Relaxed structures: Sr2TiSnO6

In Sr2TiSnO6, one Ti atom in 4 was replaced by V, Nb or Bi. All runs used one cell of 40 atoms, in which the atoms and the lattice relaxed.

V substituting for Ti in Sr2TiSnO6 (I4/m), 1 in 4, spin-polarized, relaxed in PBE (GPAW):
{"group": "I4/m", "cell": {"a": 7.997, "c": 16.14}, "sites": [["O", "4e", 0, 0, 0.1185], ["O", "4e", 0, 0, 0.3775], ["O", "8g", 0, 0.5, 0.1282], ["O", "8h", 0.0393, 0.2439, 0.5], ["O", "8h", 0.0444, 0.2452, 0], ["O", "16i", 0.0398, 0.7449, 0.2486], ["Sn", "4c", 0, 0.5, 0], ["Sn", "4e", 0, 0, 0.2495], ["Sr", "16i", 0.2493, 0.7497, 0.376], ["Ti", "2b", 0, 0, 0.5], ["Ti", "4d", 0, 0.5, 0.25], ["V", "2a", 0, 0, 0]]}

Nb substituting for Ti in Sr2TiSnO6 (I4/m), 1 in 4, spin-polarized, relaxed in PBE (GPAW):
{"group": "I4/m", "cell": {"a": 8.031, "c": 16.341}, "sites": [["Nb", "2a", 0, 0, 0], ["O", "4e", 0, 0, 0.1214], ["O", "4e", 0, 0, 0.378], ["O", "8g", 0, 0.5, 0.1283], ["O", "8h", 0.0492, 0.2442, 0.5], ["O", "8h", 0.0539, 0.243, 0], ["O", "16i", 0.0431, 0.7448, 0.2494], ["Sn", "4c", 0, 0.5, 0], ["Sn", "4e", 0, 0, 0.2499], ["Sr", "16i", 0.245, 0.2455, 0.3728], ["Ti", "2b", 0, 0, 0.5], ["Ti", "4d", 0, 0.5, 0.25]]}

Bi substituting for Ti in Sr2TiSnO6 (I4/m), 1 in 4, spin-polarized, relaxed in PBE (GPAW):
{"group": "P-1", "cell": {"a": 8.105, "b": 8.158, "c": 9.935, "alpha": 113.98, "beta": 113.9, "gamma": 90.17}, "sites": [["Bi", "1h", 0.5, 0.5, 0.5], ["O", "2i", 0.0122, 0.2714, 0.0307], ["O", "2i", 0.0432, 0.7593, 0.503], ["O", "2i", 0.0927, 0.1257, 0.7438], ["O", "2i", 0.1672, 0.6211, 0.7573], ["O", "2i", 0.215, 0.4257, 0.45], ["O", "2i", 0.2368, 0.9869, 0.9862], ["O", "2i", 0.2561, 0.0567, 0.5275], ["O", "2i", 0.2574, 0.5071, 0.0022], ["O", "2i", 0.3372, 0.8822, 0.2419], ["O", "2i", 0.4296, 0.3607, 0.2384], ["O", "2i", 0.4336, 0.7538, 0.4876], ["O", "2i", 0.4868, 0.2247, 0.9567], ["Sn", "1f", 0.5, 0, 0.5], ["Sn", "1g", 0, 0.5, 0.5], ["Sn", "2i", 0.2506, 0.2483, 0.9969], ["Sr", "2i", 0.1105, 0.104, 0.2357], ["Sr", "2i", 0.1115, 0.625, 0.2413], ["Sr", "2i", 0.3682, 0.8849, 0.7506], ["Sr", "2i", 0.372, 0.3795, 0.7577], ["Ti", "1b", 0, 0, 0.5], ["Ti", "2i", 0.2531, 0.7507, 0.0003]]}
